Relaxed structures: Sr2Sb2O7

Biaxial strain was applied to Sr2Sb2O7 in the (001) plane. Positive strain is tensile. The atoms and the rest of the lattice relaxed, so that the only stress is the imposed one.

Sr2Sb2O7 (Imma), -0.8% biaxial strain in the (001) plane, relaxed in r2SCAN:
{"group": "Imma", "cell": {"a": 7.423, "b": 10.317, "c": 7.754}, "sites": [["O", "4e", 0, 0.25, 0.1535], ["O", "8h", 0, 0.0907, 0.7181], ["O", "16j", 0.2034, 0.1189, 0.4304], ["Sb", "4b", 0, 0, 0.5], ["Sb", "4c", 0.25, 0.25, 0.25], ["Sr", "4a", 0, 0, 0], ["Sr", "4d", 0.25, 0.25, 0.75]]}

Sr2Sb2O7 (Imma), -0.8% biaxial strain in the (001) plane, relaxed in PBEsol:
{"group": "Imma", "cell": {"a": 7.43, "b": 10.313, "c": 7.74}, "sites": [["O", "4e", 0, 0.25, 0.1514], ["O", "8h", 0, 0.0913, 0.7196], ["O", "16j", 0.2057, 0.1189, 0.4328], ["Sb", "4b", 0, 0, 0.5], ["Sb", "4c", 0.25, 0.25, 0.25], ["Sr", "4a", 0, 0, 0], ["Sr", "4d", 0.25, 0.25, 0.75]]}

Sr2Sb2O7 (Imma), -1.6% biaxial strain in the (001) plane, relaxed in r2SCAN:
{"group": "Imma", "cell": {"a": 7.363, "b": 10.233, "c": 7.796}, "sites": [["O", "4e", 0, 0.25, 0.1536], ["O", "8h", 0, 0.09, 0.7181], ["O", "16j", 0.2038, 0.1191, 0.4305], ["Sb", "4b", 0, 0, 0.5], ["Sb", "4c", 0.25, 0.25, 0.25], ["Sr", "4a", 0, 0, 0], ["Sr", "4d", 0.25, 0.25, 0.75]]}

Sr2Sb2O7 (Imma), -1.6% biaxial strain in the (001) plane, relaxed in PBEsol:
{"group": "Imma", "cell": {"a": 7.37, "b": 10.23, "c": 7.783}, "sites": [["O", "4e", 0, 0.25, 0.1515], ["O", "8h", 0, 0.0906, 0.7196], ["O", "16j", 0.2061, 0.119, 0.4328], ["Sb", "4b", 0, 0, 0.5], ["Sb", "4c", 0.25, 0.25, 0.25], ["Sr", "4a", 0, 0, 0], ["Sr", "4d", 0.25, 0.25, 0.75]]}

Sr2Sb2O7 (Imma), -2.4% biaxial strain in the (001) plane, relaxed in r2SCAN:
{"group": "Imma", "cell": {"a": 7.303, "b": 10.15, "c": 7.841}, "sites": [["O", "4e", 0, 0.25, 0.1537], ["O", "8h", 0, 0.0892, 0.7181], ["O", "16j", 0.2042, 0.1193, 0.4305], ["Sb", "4b", 0, 0, 0.5], ["Sb", "4c", 0.25, 0.25, 0.25], ["Sr", "4a", 0, 0, 0], ["Sr", "4d", 0.25, 0.25, 0.75]]}

Sr2Sb2O7 (Imma), -2.4% biaxial strain in the (001) plane, relaxed in PBEsol:
{"group": "Imma", "cell": {"a": 7.31, "b": 10.147, "c": 7.829}, "sites": [["O", "4e", 0, 0.25, 0.1515], ["O", "8h", 0, 0.0898, 0.7196], ["O", "16j", 0.2065, 0.1193, 0.4327], ["Sb", "4b", 0, 0, 0.5], ["Sb", "4c", 0.25, 0.25, 0.25], ["Sr", "4a", 0, 0, 0], ["Sr", "4d", 0.25, 0.25, 0.75]]}

Sr2Sb2O7 (Imma), -2.4% biaxial strain in the (001) plane, other dimensions held, relaxed in r2SCAN:
{"group": "Imma", "cell": {"a": 7.303, "b": 10.15, "c": 7.714}, "sites": [["O", "4e", 0, 0.25, 0.1518], ["O", "8h", 0, 0.0903, 0.7194], ["O", "16j", 0.2042, 0.1191, 0.4314], ["Sb", "4b", 0, 0, 0.5], ["Sb", "4c", 0.25, 0.25, 0.25], ["Sr", "4a", 0, 0, 0], ["Sr", "4d", 0.25, 0.25, 0.75]]}

Sr2Sb2O7 (Imma), -2.4% biaxial strain in the (001) plane, other dimensions held, relaxed in PBEsol:
{"group": "Imma", "cell": {"a": 7.31, "b": 10.147, "c": 7.699}, "sites": [["O", "4e", 0, 0.25, 0.1496], ["O", "8h", 0, 0.091, 0.7208], ["O", "16j", 0.2065, 0.1191, 0.4337], ["Sb", "4b", 0, 0, 0.5], ["Sb", "4c", 0.25, 0.25, 0.25], ["Sr", "4a", 0, 0, 0], ["Sr", "4d", 0.25, 0.25, 0.75]]}
